Ti3NbB4 (Cm)

This crystal was modelled from NbB (Cmcm) by replacing 75% of the Nb by Ti in an ordered pattern.

Our DFT code relaxed the cell in r2SCAN, with our DFT code's soft PAW datasets, plane waves to 500 eV, Gaussian smearing of 0.1 eV. A copy was also relaxed with the hybrid HSE06 (our DFT code) and PBEsol (our DFT code).

Computing times, on virtual CPUs of a shared AMD EPYC server
Method | k-points | One run
r2SCAN (our DFT code) | 8×8×8 | 90 s on 1 CPU
PBEsol (our DFT code) | 8×8×8 | 62 s on 1 CPU
HSE06 (our DFT code) | 7×7×7 | 65 s on 4 CPUs
RPA@r2SCAN (VASP) | n/a | not given
One run is the wall time to compute the 8-atom cell from scratch, at fixed geometry with those k-points, plus any analysis of its bands, orbitals and charges, which differs between methods. The RPA's time for a cell covers about twenty starts of its program, on the primitive cell and several k-meshes, which count as one run.

HSE06 tends to make a metal's bands too wide and its moments too large, so a GGA is often nearer to measurement. The density of states is a broadened average over interpolated bands, and can be 20% or more from the value at the Fermi level itself.

Formation energy (eV/atom): r2SCAN gives −0.892, HSE06 gives −0.942, PBEsol gives −0.884
Volume per atom (Å³): r2SCAN gives 10.80, HSE06 gives 10.65, PBEsol gives 10.60
Bulk modulus (GPa): HSE06 gives 242, PBEsol gives 233
Density of states within 0.4 eV of E_F (states/eV per atom): r2SCAN gives 0.43, HSE06 gives 0.32, PBEsol gives 0.49
Shear modulus (GPa): HSE06 gives 218, PBEsol gives 202
Debye temperature from elasticity (K): HSE06 gives 940, PBEsol gives 904

It has no band gap in r2SCAN, and the states at the Fermi level are mainly Ti d. It has none in HSE06 either. The machine-learned potential SevenNet-l3i5 disagrees on the shear modulus, giving 133 GPa.

At 0 K, r2SCAN finds no imaginary vibration at the zone centre. Its r2SCAN energy of mixing from NbB and TiB in the Cmcm structure is −7 meV/atom. The RPA's numerical error is about 5 meV per atom in a crystal with a clear gap and 15 in one without, or at times three times that, so it doesn't resolve smaller differences. In RPA@r2SCAN (VASP), at the r2SCAN geometry, this crystal's formation energy from the elements is −0.840 eV/atom, and its energy of mixing from NbB and TiB in the Cmcm structure is −5.4 meV/atom.

Monoclinic, Cm (No. 8), with a = 6.567 Å, b = 6.140 Å, c = 4.587 Å, β = 111.0°
B 4b (0.404, 0.250, 0.115), 2a (0.344, 0, 0.884), 2a (0.848, 0, 0.884)
Ti 4b (0.053, 0.251, 0.711), 2a (0.197, 0, 0.288)
Nb 2a (0.698, 0, 0.292)